Relaxed structures: Ag5Al7

One point defect at a time was put into Ag5Al7: Al vacancy (site 1 of 5); Ag vacancy (site 3 of 4). The perfect cell has 24 atoms. Its lattice was held, and the atoms relaxed.

Ag5Al7 (Pm), relaxed in r2SCAN:
{"group": "Pm", "cell": {"a": 6.155, "b": 3.895, "c": 8.788, "beta": 110.5}, "sites": [["Ag", "1a", 0.1709, 0, 0.3413], ["Ag", "1a", 0.5028, 0, 0.0053], ["Ag", "1a", 0.9986, 0, 0.9969], ["Ag", "1b", 0.1598, 0.5, 0.8155], ["Ag", "1b", 0.6556, 0.5, 0.8157], ["Al", "1a", 0.3326, 0, 0.6653], ["Al", "1a", 0.6648, 0, 0.3303], ["Al", "1a", 0.8309, 0, 0.6618], ["Al", "1b", 0.3224, 0.5, 0.1566], ["Al", "1b", 0.4984, 0.5, 0.4886], ["Al", "1b", 0.8342, 0.5, 0.1566], ["Al", "1b", 0.9901, 0.5, 0.4884]]}

Ag5Al7 (Pm), relaxed in PBEsol:
{"group": "Pm", "cell": {"a": 6.16, "b": 3.881, "c": 8.734, "beta": 110.65}, "sites": [["Ag", "1a", 0.1712, 0, 0.3428], ["Ag", "1a", 0.5024, 0, 0.0049], ["Ag", "1a", 0.9985, 0, 0.9974], ["Ag", "1b", 0.16, 0.5, 0.8156], ["Ag", "1b", 0.6556, 0.5, 0.8154], ["Al", "1a", 0.3343, 0, 0.6683], ["Al", "1a", 0.6653, 0, 0.33], ["Al", "1a", 0.8325, 0, 0.6653], ["Al", "1b", 0.3194, 0.5, 0.1537], ["Al", "1b", 0.4973, 0.5, 0.4876], ["Al", "1b", 0.8342, 0.5, 0.1536], ["Al", "1b", 0.9904, 0.5, 0.4878]]}

A neutral Al vacancy (site 1 of 5) in Ag5Al7 (Pm), 24-atom cell, relaxed in r2SCAN:
23
Lattice="-3.895 6.1547 0 3.895 6.1547 0 0 -3.0774 -8.2314" pbc="T T T"
Ag 0 3.122 -8.177
Ag 0 9.192 -8.177
Ag -1.95 1.502 -6.697
Ag 1.95 1.502 -6.697
Ag -1.95 4.652 -6.695
Ag 1.95 4.652 -6.695
Al 0 0 -5.479
Al 0 3.117 -5.468
Al 0 9.189 -5.464
Al -1.898 4.637 -4.037
Al 1.898 4.637 -4.037
Al -1.899 7.67 -4.038
Al 1.899 7.67 -4.038
Ag 0 -0.003 -2.77
Al 0 3.025 -2.752
Ag 0 6.154 -2.795
Al 0 9.28 -2.755
Al -1.93 4.651 -1.276
Al 1.93 4.651 -1.276
Al -1.938 7.663 -1.274
Al 1.938 7.663 -1.274
Ag 0 3.083 -0.055
Ag 0 9.23 -0.067

A neutral Al vacancy (site 1 of 5) in Ag5Al7 (Pm), 24-atom cell, relaxed in PBEsol:
23
Lattice="-3.8807 6.1604 0 3.8807 6.1604 0 0 -3.0802 -8.1727" pbc="T T T"
Ag 0 3.124 -8.116
Ag 0 9.202 -8.127
Ag -1.939 1.501 -6.652
Ag 1.939 1.501 -6.652
Ag -1.947 4.657 -6.65
Ag 1.947 4.657 -6.65
Al 0 0 -5.462
Al 0 3.123 -5.453
Al 0 9.196 -5.455
Al -1.866 4.666 -4.01
Al 1.866 4.666 -4.01
Al -1.863 7.653 -4.012
Al 1.863 7.653 -4.012
Ag 0 -0.001 -2.767
Ag 0 6.159 -2.759
Al 0 2.993 -2.735
Al 0 9.322 -2.73
Al -1.92 4.665 -1.243
Al 1.92 4.665 -1.243
Al -1.926 7.662 -1.243
Al 1.926 7.662 -1.243
Ag 0 3.08 -0.058
Ag 0 9.242 -0.052

A neutral Ag vacancy (site 3 of 4) in Ag5Al7 (Pm), 24-atom cell, relaxed in r2SCAN:
23
Lattice="-3.895 6.1547 0 3.895 6.1547 0 0 -3.0774 -8.2314" pbc="T T T"
Ag 0 -3.069 -8.207
Ag 0 3.068 -8.213
Ag -1.99 1.499 -6.734
Ag 1.99 1.499 -6.734
Ag -1.924 4.654 -6.733
Ag 1.924 4.654 -6.733
Al 0 0.011 -5.502
Al 0 3.087 -5.496
Al 0 6.141 -5.491
Al 0 9.226 -5.438
Al -1.941 1.566 -4.026
Al 1.941 1.566 -4.026
Al -1.951 4.592 -4.026
Al 1.951 4.592 -4.026
Ag 0 0.024 -2.803
Ag 0 6.134 -2.792
Al 0 3.089 -2.747
Al 0 9.222 -2.668
Al -2.023 4.579 -1.256
Al 2.023 4.579 -1.256
Al -1.881 7.728 -1.255
Al 1.881 7.728 -1.255
Ag 0 3.075 -0.055

A neutral Ag vacancy (site 3 of 4) in Ag5Al7 (Pm), 24-atom cell, relaxed in PBEsol:
23
Lattice="-3.8807 6.1604 0 3.8807 6.1604 0 0 -3.0802 -8.1727" pbc="T T T"
Ag 0 3.069 -8.162
Ag 0 -3.071 -8.15
Ag -1.974 1.502 -6.681
Ag 1.974 1.502 -6.681
Ag -1.926 4.656 -6.681
Ag 1.926 4.656 -6.681
Al 0 0.012 -5.482
Al 0 3.089 -5.484
Al 0 6.144 -5.509
Al 0 9.235 -5.424
Al -1.945 4.599 -3.99
Al 1.945 4.599 -3.99
Al -1.94 7.724 -3.989
Al 1.94 7.724 -3.989
Ag 0 0.029 -2.793
Ag 0 6.134 -2.797
Al 0 3.087 -2.723
Al 0 9.235 -2.631
Al -2.013 4.599 -1.221
Al 2.013 4.599 -1.221
Al -1.872 7.722 -1.22
Al 1.872 7.722 -1.22
Ag 0 3.079 -0.054
